Relaxed structures: CsMo3S3

Films of CsMo3S3 with (0001) faces were cut to different thicknesses. Each has the bulk's composition, and bare surfaces. The in-plane lattice was held at the bulk's, and all atoms relaxed.

CsMo3S3 (P63/m), relaxed in r2SCAN:
{"group": "P6_3/m", "cell": {"a": 9.417, "c": 4.429}, "sites": [["Cs", "2c", "1/3", "2/3", 0.25], ["Mo", "6h", 0.025, 0.1728, 0.25], ["S", "6h", 0.0491, 0.3275, 0.75]]}

CsMo3S3 (P63/m), relaxed in r2SCAN+rVV10:
{"group": "P6_3/m", "cell": {"a": 9.254, "c": 4.416}, "sites": [["Cs", "2c", "1/3", "2/3", 0.25], ["Mo", "6h", 0.0249, 0.1756, 0.25], ["S", "6h", 0.0494, 0.3328, 0.75]]}

The (0001) surface of CsMo3S3 (P63/m), 4.4 Å film, relaxed in r2SCAN:
14
Lattice="9.4175 0 0 -4.7088 8.1558 0 0 0 15.2018" pbc="T T F"
S 6.624 0 6.525
S 1.397 2.419 6.525
S -3.312 5.737 6.525
Mo 1.491 0 6.575
Mo -0.746 1.291 6.575
Mo 3.963 6.864 6.575
Cs 4.709 2.719 7.601
Cs 0 5.437 7.601
Mo 7.926 0 8.626
Mo 0.746 1.291 8.626
Mo -3.963 6.864 8.626
S 2.793 0 8.677
S -1.397 2.419 8.677
S 3.312 5.737 8.677

The (0001) surface of CsMo3S3 (P63/m), 4.4 Å film, relaxed in PBEsol:
14
Lattice="9.2389 0 0 -4.6194 8.0011 0 0 0 15.2018" pbc="T T F"
S 6.471 0 6.544
S 1.384 2.397 6.544
S -3.236 5.604 6.544
Mo 1.492 0 6.576
Mo -0.746 1.292 6.576
Mo 3.874 6.709 6.576
Cs 4.619 2.667 7.6
Cs 0 5.334 7.602
Mo 7.747 0 8.625
Mo 0.746 1.292 8.625
Mo -3.874 6.709 8.625
S 2.767 0 8.658
S -1.384 2.397 8.658
S 3.236 5.604 8.658

The (0001) surface of CsMo3S3 (P63/m), 4.4 Å film, relaxed in r2SCAN+rVV10:
14
Lattice="9.2543 0 0 -4.6272 8.0145 0 0 0 15.2018" pbc="T T F"
S 6.469 0 6.517
S 1.393 2.412 6.517
S -3.235 5.602 6.517
Mo 1.491 0 6.575
Mo -0.746 1.291 6.575
Mo 3.882 6.723 6.575
Cs 4.627 2.671 7.601
Cs 0 5.343 7.601
Mo 7.763 0 8.626
Mo 0.746 1.291 8.626
Mo -3.882 6.723 8.626
S 2.785 0 8.684
S -1.393 2.412 8.684
S 3.234 5.602 8.684

The (0001) surface of CsMo3S3 (P63/m), 6.6 Å film, relaxed in r2SCAN:
21
Lattice="9.4175 0 0 -4.7088 8.1558 0 0 0 17.4036" pbc="T T F"
S 6.597 0.23 6.499
S 1.609 2.327 6.499
S 5.919 5.598 6.499
Mo -0.619 1.279 6.552
Cs 0 5.437 6.619
Mo 3.91 6.98 6.552
Mo -3.291 8.052 6.552
Mo 7.841 0.132 8.702
Mo 0.903 1.299 8.702
S -1.195 2.598 8.702
Cs 4.709 2.719 8.702
S 3.056 5.822 8.702
Mo 5.383 6.724 8.702
S -1.861 7.891 8.702
Cs 0 5.437 10.784
S 6.597 0.23 10.905
Mo -0.619 1.279 10.852
S 1.609 2.327 10.905
S 5.919 5.598 10.905
Mo 3.91 6.98 10.852
Mo -3.291 8.052 10.852

The (0001) surface of CsMo3S3 (P63/m), 6.6 Å film, relaxed in PBEsol:
21
Lattice="9.2389 0 0 -4.6194 8.0011 0 0 0 17.4036" pbc="T T F"
S 6.444 0.23 6.522
S 1.597 2.305 6.522
S 5.817 5.466 6.522
Mo -0.618 1.283 6.56
Mo 3.817 6.824 6.56
Mo -3.199 7.895 6.56
Cs 0 5.334 6.654
Mo 7.663 0.131 8.702
Mo 0.902 1.299 8.702
S -1.183 2.569 8.702
Cs 4.619 2.667 8.702
S 2.986 5.692 8.702
Mo 5.294 6.571 8.702
S -1.803 7.741 8.702
Cs 0 5.334 10.749
Mo -0.618 1.283 10.844
Mo 3.817 6.824 10.844
Mo -3.199 7.895 10.844
S 6.444 0.23 10.881
S 1.597 2.305 10.881
S 5.817 5.466 10.881

The (0001) surface of CsMo3S3 (P63/m), 6.6 Å film, relaxed in r2SCAN+rVV10:
21
Lattice="9.2543 0 0 -4.6272 8.0145 0 0 0 17.4036" pbc="T T F"
S 6.441 0.272 6.503
S 1.643 2.3 6.503
S 5.798 5.442 6.503
Mo -0.601 1.288 6.554
Cs 0 5.343 6.626
Mo 3.812 6.85 6.554
Mo -3.211 7.891 6.554
Mo 7.682 0.153 8.702
Mo 0.919 1.285 8.702
S -1.158 2.609 8.702
Cs 4.627 2.671 8.702
S 2.947 5.707 8.702
Mo 5.281 6.576 8.702
S -1.788 7.713 8.702
Cs 0 5.343 10.777
S 6.441 0.272 10.9
Mo -0.601 1.288 10.85
S 1.643 2.3 10.9
S 5.798 5.442 10.9
Mo 3.812 6.85 10.85
Mo -3.211 7.891 10.85

The (0001) surface of CsMo3S3 (P63/m), 8.8 Å film, relaxed in r2SCAN:
28
Lattice="9.4175 0 0 -4.7088 8.1558 0 0 0 19.6054" pbc="T T F"
S 6.609 0.158 6.461
S 1.541 2.353 6.461
S 5.976 5.645 6.461
Mo -0.66 1.297 6.571
Mo 3.915 6.936 6.571
Mo -3.255 8.079 6.571
Cs 0 5.437 7.033
Cs 4.709 2.719 7.99
Mo 7.861 0.089 8.66
Mo 0.856 1.304 8.66
S -1.268 2.56 8.697
S 3.125 5.778 8.697
Mo 5.41 6.763 8.66
S -1.857 7.974 8.697
S 6.566 0.182 10.909
Mo -0.701 1.393 10.945
S 1.583 2.378 10.909
S 5.977 5.595 10.909
Mo 3.853 6.852 10.945
Mo -3.152 8.067 10.945
Cs 0 5.437 11.615
Cs 4.709 2.719 12.572
Mo 7.964 0.077 13.035
Mo 0.794 1.22 13.035
Mo 5.369 6.858 13.035
S -1.267 2.511 13.144
S 3.168 5.803 13.144
S -1.9 7.998 13.144

The (0001) surface of CsMo3S3 (P63/m), 8.8 Å film, relaxed in PBEsol:
28
Lattice="9.2389 0 0 -4.6194 8.0011 0 0 0 19.6054" pbc="T T F"
S 6.457 0.146 6.49
S 1.517 2.336 6.49
S 5.884 5.519 6.49
Mo -0.665 1.296 6.584
Mo 3.83 6.777 6.584
Mo -3.164 7.929 6.584
Cs 0 5.334 7.084
Cs 4.619 2.667 7.953
Mo 7.677 0.083 8.671
Mo 0.853 1.311 8.671
S -1.265 2.524 8.702
S 3.067 5.644 8.702
Mo 5.329 6.607 8.671
S -1.802 7.835 8.702
S 6.421 0.166 10.904
Mo -0.709 1.394 10.935
S 1.553 2.357 10.904
S 5.884 5.478 10.904
Mo 3.767 6.69 10.935
Mo -3.057 7.918 10.935
Cs 0 5.334 11.652
Cs 4.619 2.667 12.521
Mo 7.784 0.072 13.021
Mo 0.79 1.224 13.021
Mo 5.285 6.705 13.021
S -1.264 2.482 13.115
S 3.102 5.665 13.115
S -1.838 7.855 13.115

The (0001) surface of CsMo3S3 (P63/m), 8.8 Å film, relaxed in r2SCAN+rVV10:
28
Lattice="9.2543 0 0 -4.6272 8.0145 0 0 0 19.6054" pbc="T T F"
S 6.454 0.242 6.472
S 1.61 2.305 6.472
S 5.818 5.468 6.472
Mo -0.624 1.315 6.576
Mo 3.801 6.817 6.576
Mo -3.177 7.898 6.576
Cs 0 5.343 6.859
Cs 4.627 2.671 8.288
Mo 7.703 0.134 8.664
Mo 0.892 1.277 8.664
S -1.185 2.599 8.705
S 2.969 5.689 8.705
Mo 5.287 6.604 8.664
S -1.784 7.742 8.705
S 6.411 0.273 10.901
Mo -0.66 1.411 10.942
S 1.658 2.326 10.901
S 5.812 5.416 10.901
Mo 3.735 6.738 10.942
Mo -3.076 7.881 10.942
Cs 0 5.343 11.317
Cs 4.627 2.671 12.746
Mo 7.804 0.117 13.03
Mo 0.826 1.198 13.03
Mo 5.251 6.7 13.03
S -1.191 2.546 13.134
S 3.018 5.71 13.134
S -1.827 7.773 13.134

The (0001) surface of CsMo3S3 (P63/m), 11.0 Å film, relaxed in r2SCAN:
35
Lattice="9.4175 0 0 -4.7088 8.1558 0 0 0 21.8073" pbc="T T F"
S 6.607 0.267 6.484
Mo -0.599 1.295 6.55
S 1.637 2.301 6.484
S 5.883 5.588 6.484
Mo 3.886 6.989 6.55
Mo -3.287 8.027 6.55
Cs 0 5.437 6.655
Cs 4.709 2.719 8.387
Mo 7.867 0.157 8.678
Mo 0.911 1.264 8.678
S -1.157 2.63 8.707
S 3.009 5.838 8.707
Mo 5.348 6.735 8.678
S -1.852 7.843 8.707
S 6.55 0.326 10.904
Mo -0.621 1.389 10.904
S 1.716 2.32 10.904
Cs 0 5.437 10.904
S 5.86 5.509 10.904
Mo 3.816 6.924 10.904
Mo -3.195 7.999 10.904
Mo 7.867 0.157 13.129
Mo 0.911 1.264 13.129
S -1.157 2.63 13.101
S 3.009 5.838 13.101
Mo 5.348 6.735 13.129
S -1.852 7.843 13.101
Cs 4.709 2.719 13.421
Cs 0 5.437 15.152
S 6.607 0.267 15.323
Mo -0.599 1.295 15.258
S 1.637 2.301 15.323
S 5.883 5.588 15.323
Mo 3.886 6.989 15.258
Mo -3.287 8.027 15.258

The (0001) surface of CsMo3S3 (P63/m), 11.0 Å film, relaxed in PBEsol:
35
Lattice="9.2389 0 0 -4.6194 8.0011 0 0 0 21.8073" pbc="T T F"
S 6.454 0.26 6.518
S 1.618 2.281 6.518
S 5.786 5.459 6.518
Mo -0.602 1.297 6.571
Mo 3.797 6.831 6.571
Mo -3.195 7.874 6.571
Cs 0 5.334 6.706
Cs 4.619 2.667 8.378
Mo 7.686 0.154 8.693
Mo 0.91 1.268 8.693
S -1.149 2.596 8.718
S 2.945 5.708 8.718
Mo 5.262 6.579 8.693
S -1.796 7.698 8.718
S 6.405 0.316 10.904
Mo -0.626 1.395 10.904
S 1.691 2.296 10.904
Cs 0 5.334 10.904
S 5.762 5.389 10.904
Mo 3.724 6.761 10.904
Mo -3.098 7.846 10.904
Mo 7.686 0.154 13.114
Mo 0.91 1.268 13.114
S -1.149 2.596 13.09
S 2.945 5.708 13.09
Mo 5.262 6.579 13.114
S -1.796 7.698 13.09
Cs 4.619 2.667 13.429
Cs 0 5.334 15.101
Mo -0.602 1.297 15.237
Mo 3.797 6.831 15.237
Mo -3.195 7.874 15.237
S 6.454 0.26 15.289
S 1.618 2.281 15.289
S 5.786 5.459 15.289

The (0001) surface of CsMo3S3 (P63/m), 11.0 Å film, relaxed in r2SCAN+rVV10:
35
Lattice="9.2543 0 0 -4.6272 8.0145 0 0 0 21.8073" pbc="T T F"
S 6.45 0.297 6.493
S 1.659 2.28 6.493
S 5.773 5.437 6.493
Mo -0.587 1.301 6.556
Mo 3.794 6.855 6.556
Mo -3.207 7.873 6.556
Cs 0 5.343 6.663
Cs 4.627 2.671 8.481
Mo 7.707 0.17 8.683
Mo 0.921 1.255 8.683
S -1.132 2.636 8.715
S 2.91 5.716 8.715
Mo 5.253 6.59 8.683
S -1.778 7.677 8.715
S 6.391 0.355 10.904
Mo -0.608 1.394 10.904
S 1.739 2.302 10.904
Cs 0 5.343 10.904
S 5.751 5.358 10.904
Mo 3.724 6.791 10.904
Mo -3.116 7.844 10.904
Mo 7.707 0.17 13.124
Mo 0.921 1.255 13.124
S -1.132 2.636 13.093
S 2.91 5.716 13.093
Mo 5.253 6.59 13.124
S -1.778 7.677 13.093
Cs 4.627 2.671 13.326
Cs 0 5.343 15.145
S 6.45 0.297 15.314
Mo -0.587 1.301 15.251
S 1.659 2.28 15.314
S 5.773 5.437 15.314
Mo 3.794 6.855 15.251
Mo -3.207 7.873 15.251
